Relaxed structures: Pt2Si

A uniaxial stress strained Pt2Si along [001]. Positive strain is tensile. The atoms and the rest of the lattice relaxed, so that the only stress is the imposed one.

Pt2Si (I4/mmm), -2% uniaxial strain along [001], relaxed in r2SCAN (our DFT code):
{"group": "I4/mmm", "cell": {"a": 3.968, "c": 5.841}, "sites": [["Pt", "4d", 0, 0.5, 0.25], ["Si", "2a", 0, 0, 0]]}

Pt2Si (I4/mmm), -2% uniaxial strain along [001], relaxed in PBEsol (our DFT code):
{"group": "I4/mmm", "cell": {"a": 3.956, "c": 5.824}, "sites": [["Pt", "4d", 0, 0.5, 0.25], ["Si", "2a", 0, 0, 0]]}

Pt2Si (I4/mmm), -2% uniaxial strain along [001], relaxed in AM05 (VASP):
{"group": "I4/mmm", "cell": {"a": 3.949, "c": 5.813}, "sites": [["Pt", "4d", 0, 0.5, 0.25], ["Si", "2a", 0, 0, 0]]}

Pt2Si (I4/mmm), -2% uniaxial strain along [001], relaxed in r2SCAN+SOC (our DFT code):
{"group": "I4/mmm", "cell": {"a": 3.972, "c": 5.825}, "sites": [["Pt", "4d", 0, 0.5, 0.25], ["Si", "2a", 0, 0, 0]]}

Pt2Si (I4/mmm), -2% uniaxial strain along [001], relaxed in HSE06 (our DFT code):
{"group": "I4/mmm", "cell": {"a": 3.958, "c": 5.833}, "sites": [["Pt", "4d", 0, 0.5, 0.25], ["Si", "2a", 0, 0, 0]]}

Pt2Si (I4/mmm), -1% uniaxial strain along [001], relaxed in r2SCAN (our DFT code):
{"group": "I4/mmm", "cell": {"a": 3.955, "c": 5.9}, "sites": [["Pt", "4d", 0, 0.5, 0.25], ["Si", "2a", 0, 0, 0]]}

Pt2Si (I4/mmm), -1% uniaxial strain along [001], relaxed in PBEsol (our DFT code):
{"group": "I4/mmm", "cell": {"a": 3.942, "c": 5.883}, "sites": [["Pt", "4d", 0, 0.5, 0.25], ["Si", "2a", 0, 0, 0]]}

Pt2Si (I4/mmm), -1% uniaxial strain along [001], relaxed in AM05 (VASP):
{"group": "I4/mmm", "cell": {"a": 3.935, "c": 5.872}, "sites": [["Pt", "4d", 0, 0.5, 0.25], ["Si", "2a", 0, 0, 0]]}

Pt2Si (I4/mmm), -1% uniaxial strain along [001], relaxed in r2SCAN+SOC (our DFT code):
{"group": "I4/mmm", "cell": {"a": 3.957, "c": 5.885}, "sites": [["Pt", "4d", 0, 0.5, 0.25], ["Si", "2a", 0, 0, 0]]}

Pt2Si (I4/mmm), -1% uniaxial strain along [001], relaxed in HSE06 (our DFT code):
{"group": "I4/mmm", "cell": {"a": 3.942, "c": 5.893}, "sites": [["Pt", "4d", 0, 0.5, 0.25], ["Si", "2a", 0, 0, 0]]}

Pt2Si (I4/mmm), +1% uniaxial strain along [001], relaxed in r2SCAN (our DFT code):
{"group": "I4/mmm", "cell": {"a": 3.931, "c": 6.02}, "sites": [["Pt", "4d", 0, 0.5, 0.25], ["Si", "2a", 0, 0, 0]]}

Pt2Si (I4/mmm), +1% uniaxial strain along [001], relaxed in PBEsol (our DFT code):
{"group": "I4/mmm", "cell": {"a": 3.917, "c": 6.002}, "sites": [["Pt", "4d", 0, 0.5, 0.25], ["Si", "2a", 0, 0, 0]]}

Pt2Si (I4/mmm), +1% uniaxial strain along [001], relaxed in AM05 (VASP):
{"group": "I4/mmm", "cell": {"a": 3.911, "c": 5.991}, "sites": [["Pt", "4d", 0, 0.5, 0.25], ["Si", "2a", 0, 0, 0]]}

Pt2Si (I4/mmm), +1% uniaxial strain along [001], relaxed in r2SCAN+SOC (our DFT code):
{"group": "I4/mmm", "cell": {"a": 3.932, "c": 6.003}, "sites": [["Pt", "4d", 0, 0.5, 0.25], ["Si", "2a", 0, 0, 0]]}

Pt2Si (I4/mmm), +1% uniaxial strain along [001], relaxed in HSE06 (our DFT code):
{"group": "I4/mmm", "cell": {"a": 3.919, "c": 6.012}, "sites": [["Pt", "4d", 0, 0.5, 0.25], ["Si", "2a", 0, 0, 0]]}

Pt2Si (I4/mmm), +2% uniaxial strain along [001], relaxed in r2SCAN (our DFT code):
{"group": "I4/mmm", "cell": {"a": 3.92, "c": 6.079}, "sites": [["Pt", "4d", 0, 0.5, 0.25], ["Si", "2a", 0, 0, 0]]}

Pt2Si (I4/mmm), +2% uniaxial strain along [001], relaxed in PBEsol (our DFT code):
{"group": "I4/mmm", "cell": {"a": 3.906, "c": 6.062}, "sites": [["Pt", "4d", 0, 0.5, 0.25], ["Si", "2a", 0, 0, 0]]}

Pt2Si (I4/mmm), +2% uniaxial strain along [001], relaxed in AM05 (VASP):
{"group": "I4/mmm", "cell": {"a": 3.9, "c": 6.05}, "sites": [["Pt", "4d", 0, 0.5, 0.25], ["Si", "2a", 0, 0, 0]]}

Pt2Si (I4/mmm), +2% uniaxial strain along [001], relaxed in rMS-RPBEl (VASP):
{"group": "I4/mmm", "cell": {"a": 3.907, "c": 6.065}, "sites": [["Pt", "4d", 0, 0.5, 0.25], ["Si", "2a", 0, 0, 0]]}

Pt2Si (I4/mmm), +2% uniaxial strain along [001], relaxed in r2SCAN+SOC (our DFT code):
{"group": "I4/mmm", "cell": {"a": 3.92, "c": 6.063}, "sites": [["Pt", "4d", 0, 0.5, 0.25], ["Si", "2a", 0, 0, 0]]}

Pt2Si (I4/mmm), +2% uniaxial strain along [001], relaxed in HSE06 (our DFT code):
{"group": "I4/mmm", "cell": {"a": 3.908, "c": 6.071}, "sites": [["Pt", "4d", 0, 0.5, 0.25], ["Si", "2a", 0, 0, 0]]}

Pt2Si (I4/mmm), +2% uniaxial strain along [001], relaxed in rev-vdW-DF2 (CP2K):
{"group": "I4/mmm", "cell": {"a": 3.936, "c": 6.128}, "sites": [["Pt", "4d", 0, 0.5, 0.25], ["Si", "2a", 0, 0, 0]]}

Pt2Si (I4/mmm), +2% uniaxial strain along [001], other dimensions held, relaxed in r2SCAN (our DFT code):
{"group": "I4/mmm", "cell": {"a": 3.943, "c": 6.079}, "sites": [["Pt", "4d", 0, 0.5, 0.25], ["Si", "2a", 0, 0, 0]]}

Pt2Si (I4/mmm), +2% uniaxial strain along [001], other dimensions held, relaxed in PBEsol (our DFT code):
{"group": "I4/mmm", "cell": {"a": 3.929, "c": 6.062}, "sites": [["Pt", "4d", 0, 0.5, 0.25], ["Si", "2a", 0, 0, 0]]}

Pt2Si (I4/mmm), +2% uniaxial strain along [001], other dimensions held, relaxed in AM05 (VASP):
{"group": "I4/mmm", "cell": {"a": 3.923, "c": 6.05}, "sites": [["Pt", "4d", 0, 0.5, 0.25], ["Si", "2a", 0, 0, 0]]}

Pt2Si (I4/mmm), +2% uniaxial strain along [001], other dimensions held, relaxed in r2SCAN+SOC (our DFT code):
{"group": "I4/mmm", "cell": {"a": 3.944, "c": 6.063}, "sites": [["Pt", "4d", 0, 0.5, 0.25], ["Si", "2a", 0, 0, 0]]}

Pt2Si (I4/mmm), +2% uniaxial strain along [001], other dimensions held, relaxed in HSE06 (our DFT code):
{"group": "I4/mmm", "cell": {"a": 3.93, "c": 6.071}, "sites": [["Pt", "4d", 0, 0.5, 0.25], ["Si", "2a", 0, 0, 0]]}
